Relaxed structures: CoAg

In CoAg, the spins of the Co atoms were started parallel, alternating in sign from one plane of Co to the next, or absent. The atoms, the lattice and the sizes of the moments relaxed in each state.

CoAg (P63/mmc), spins alternating (0001) planes, relaxed in PBE (Quantum ESPRESSO):
{"group": "P6_3/mmc", "cell": {"a": 2.722, "c": 9.116}, "sites": [["Ag", "2a", 0, 0, 0], ["Co", "2c", "1/3", "2/3", 0.25]]}

CoAg (started in P63/mmc), spins alternating (11-20) planes, relaxed in PBE (Quantum ESPRESSO):
{"group": "Cmcm", "cell": {"a": 2.658, "b": 4.845, "c": 9.038}, "sites": [["Ag", "4a", 0, 0, 0], ["Co", "4c", 0, 0.3266, 0.25]]}

CoAg (P63/mmc), no spin, relaxed in PBE (Quantum ESPRESSO):
{"group": "P6_3/mmc", "cell": {"a": 2.702, "c": 8.941}, "sites": [["Ag", "2a", 0, 0, 0], ["Co", "2c", "1/3", "2/3", 0.25]]}
